Crystal record: HfMoAs (P-62m)

The starting structure is a calculated one from the Alexandria database (agm002136286).

The geometry is from r2SCAN (our DFT code, 500 eV cutoff) under symmetry constraints. Single-point runs followed with the hybrid HSE06 (our DFT code). Values from PBEsol (our DFT code) and the machine-learned potential PET-OMat-S follow a separate relaxation.

Computing times, on virtual CPUs of a shared AMD EPYC server
Method | k-points | One run
r2SCAN (our DFT code) | 5×5×9 | 67 s on 1 CPU
r2SCAN (VASP) | 5×5×9 | not given
PBEsol (our DFT code) | 5×5×9 | 61 s on 1 CPU
r2SCAN+SOC (our DFT code) | 5×5×9 | 96 s on 2 CPUs
HSE06 (our DFT code) | 5×5×9 | 70 s on 8 CPUs
PET-OMat-S | n/a | under 1 s on 1 CPU
One run is the wall time to compute the 9-atom cell from scratch, at fixed geometry with those k-points, plus any analysis of its bands, orbitals and charges, which differs between methods.

HSE06 tends to make a metal's bands too wide and its moments too large, so a GGA is often nearer to measurement. The density of states is a broadened average over interpolated bands, and can be 20% or more from the value at the Fermi level itself.

The crystal is hexagonal, P-62m (No. 189), with a = 7.088 Å, c = 3.475 Å. Its sites are As 1a (0, 0, 0), 2d (1/3, 2/3, 1/2); Mo 3g (0, 0.2561, 1/2); Hf 3f (0, 0.5999, 0).

At 0 K, PBEsol finds no imaginary vibration at the zone centre.

Formation energy (eV/atom): r2SCAN gives −0.745, PBEsol gives −0.727, PET-OMat-S gives −0.675
Volume per atom (Å³): r2SCAN gives 16.80, PBEsol gives 16.46, PET-OMat-S gives 16.99
Bulk modulus (GPa): PBEsol gives 201, PET-OMat-S gives 181
Density of states at E_F (states/eV per atom): r2SCAN gives 0.35, HSE06 gives 0.27, PBEsol gives 0.38
Shear modulus (GPa): PBEsol gives 108, PET-OMat-S gives 105
Debye temperature from elasticity (K): PBEsol gives 395, PET-OMat-S gives 390
Highest phonon at Γ (cm⁻¹): PBEsol gives 303, PET-OMat-S gives 291

It has no band gap in r2SCAN, and the states at the Fermi level are mainly Mo d. It has none in HSE06 either.